Ca2Pt2Ga (Immm)

Ca2Pt2Ga was modelled from Ca2Pt2Sn (Immm) by replacing Sn by Ga.

How was it computed?
The geometry is from r2SCAN (our DFT code, 500 eV cutoff) under symmetry constraints. Values from the hybrid HSE06 (our DFT code) follow a separate relaxation.

Computing times, on virtual CPUs of a shared AMD EPYC server
Method | k-points | One run
r2SCAN (our DFT code) | 11×11×11 | 2.1 min on 1 CPU
TPSS (VASP) | 11×11×11 | not given
HSE12 (our DFT code) | 9×9×9 | 74 s on 8 CPUs
HSE06 (our DFT code) | 9×9×9 | 66 s on 8 CPUs
One run is the wall time to compute the 5-atom cell from scratch, at fixed geometry with those k-points, plus any analysis of its bands, orbitals and charges, which differs between methods.

The plasma energy is the unscreened one, from the bands' slopes on the Fermi surface, which was sampled on a fine grid of its own, and not on the k-mesh. It is not the plasmon's energy, which is shifted by transitions between bands. Among metals that have been measured, Drude fits to optical data mostly come within 10% of such values for simple and noble metals. They are up to about 40% lower for transition metals and their compounds, and lower still for strongly correlated ones. The mean over directions is a root mean square. Spin-orbit coupling can matter with Pt: in tests on metals with 5d elements, it lowered the plasma energy by 5% typically and 17% at most. The resistivity is only the part that phonons cause in a perfect, ordered crystal, by the Boltzmann equation with harmonic phonons and no thermal expansion. In tests, half of 74 compounds measured 1.1 to 2 times r2SCAN's value, or 1.2 to 2.1 times PBEsol's, in part from their defects. A quarter measured more, carbides often several times as much, and a few about a third less than was computed. Spin-orbit coupling is left out, and can matter with Pt: in tests with Ta, W, Re, Ir and Pt, leaving it out put the resistivity 4 to 36% low. The mean over directions is the inverse of the mean conductivity, and is near a polycrystal's value. HSE06 tends to make a metal's bands too wide and its moments too large, so a GGA is often nearer to measurement.

Where are the atoms?
Orthorhombic, Immm (No. 71), with a = 4.194 Å, b = 5.667 Å, c = 8.881 Å
Ca 4i (0, 0, 0.304)
Ga 2b (1/2, 0, 0)
Pt 4g (0, 0.255, 0)

What does the calculation predict?
Property | Method and value
Formation energy (eV/atom) | r2SCAN gives −1.029, HSE06 gives −1.030
Volume per atom (Å³) | r2SCAN gives 21.11, HSE06 gives 21.37
Resistivity from phonons at 300 K (mean over directions), in μΩ cm | r2SCAN gives 18.8
Drude plasma energy (mean over directions), in eV | r2SCAN gives 4.42

It has no band gap in r2SCAN. It has none in HSE12 or HSE06 either.

What is known of its stability?
At 0 K, r2SCAN finds no imaginary vibration in a supercell of 320 atoms.